Relaxed structures: Cd2Zn3S3Te2

Biaxial strain was applied to Cd2Zn3S3Te2 in the (11-20) plane. Positive strain is tensile. Indices refer to the conventional cell of the ordered crystal (R3m). The atoms and the rest of the lattice relaxed, so that the only stress is the imposed one.

Cd2Zn3S3Te2 (R3m), -1% biaxial strain in the (11-20) plane, relaxed in PBEsol (VASP):
{"group": "Cm", "cell": {"a": 7.027, "b": 4.141, "c": 17.021, "beta": 97.91}, "sites": [["Cd", "2a", 0.0408, 0.5, 0.6113], ["Cd", "2a", 0.4907, 0.5, 0.9815], ["S", "2a", 0.086, 0, 0.2511], ["S", "2a", 0.2212, 0, 0.6621], ["S", "2a", 0.441, 0.5, 0.8343], ["Te", "2a", 0.1796, 0.5, 0.0609], ["Te", "2a", 0.4882, 0, 0.4466], ["Zn", "2a", 0.132, 0, 0.3875], ["Zn", "2a", 0.24, 0.5, 0.2158], ["Zn", "2a", 0.2638, 0, 0.7989]]}

Cd2Zn3S3Te2 (R3m), -0.5% biaxial strain in the (11-20) plane, relaxed in PBEsol (VASP):
{"group": "Cm", "cell": {"a": 7.062, "b": 4.12, "c": 17.106, "beta": 97.91}, "sites": [["Cd", "2a", 0.039, 0.5, 0.611], ["Cd", "2a", 0.4932, 0.5, 0.9815], ["S", "2a", 0.0845, 0, 0.2513], ["S", "2a", 0.2211, 0, 0.6623], ["S", "2a", 0.4431, 0.5, 0.8346], ["Te", "2a", 0.184, 0.5, 0.0609], ["Te", "2a", 0.4846, 0, 0.4467], ["Zn", "2a", 0.1299, 0, 0.3874], ["Zn", "2a", 0.2387, 0.5, 0.2154], ["Zn", "2a", 0.265, 0, 0.7986]]}

Cd2Zn3S3Te2 (R3m), +0.5% biaxial strain in the (11-20) plane, relaxed in PBEsol (VASP):
{"group": "Cm", "cell": {"a": 7.133, "b": 4.076, "c": 17.278, "beta": 97.91}, "sites": [["Cd", "2a", 0.0057, 0, 0.0186], ["Cd", "2a", 0.465, 0, 0.3895], ["S", "2a", 0.0532, 0, 0.1647], ["S", "2a", 0.2794, 0.5, 0.3373], ["S", "2a", 0.4167, 0.5, 0.7482], ["Te", "2a", 0.0202, 0.5, 0.5531], ["Te", "2a", 0.31, 0, 0.9388], ["Zn", "2a", 0.2327, 0.5, 0.2018], ["Zn", "2a", 0.2619, 0, 0.785], ["Zn", "2a", 0.372, 0.5, 0.613]]}

Cd2Zn3S3Te2 (R3m), +1% biaxial strain in the (11-20) plane, relaxed in PBEsol (VASP):
{"group": "Cm", "cell": {"a": 7.169, "b": 4.057, "c": 17.364, "beta": 97.91}, "sites": [["Cd", "2a", 0.0045, 0, 0.0186], ["Cd", "2a", 0.4667, 0, 0.3896], ["S", "2a", 0.0519, 0, 0.1644], ["S", "2a", 0.2795, 0.5, 0.3372], ["S", "2a", 0.4173, 0.5, 0.748], ["Te", "2a", 0.0225, 0.5, 0.553], ["Te", "2a", 0.3072, 0, 0.9388], ["Zn", "2a", 0.2319, 0.5, 0.2021], ["Zn", "2a", 0.2623, 0, 0.7853], ["Zn", "2a", 0.373, 0.5, 0.6131]]}

Cd2Zn3S3Te2 (R3m), +1% biaxial strain in the (11-20) plane, other dimensions held, relaxed in PBEsol (VASP):
{"group": "Cm", "cell": {"a": 7.169, "b": 4.098, "c": 17.364, "beta": 97.91}, "sites": [["Cd", "2a", 0.0057, 0, 0.0184], ["Cd", "2a", 0.4648, 0, 0.3894], ["S", "2a", 0.0533, 0, 0.1644], ["S", "2a", 0.2793, 0.5, 0.3374], ["S", "2a", 0.4164, 0.5, 0.748], ["Te", "2a", 0.0203, 0.5, 0.5531], ["Te", "2a", 0.3103, 0, 0.9391], ["Zn", "2a", 0.2328, 0.5, 0.2021], ["Zn", "2a", 0.2619, 0, 0.7853], ["Zn", "2a", 0.3721, 0.5, 0.6129]]}
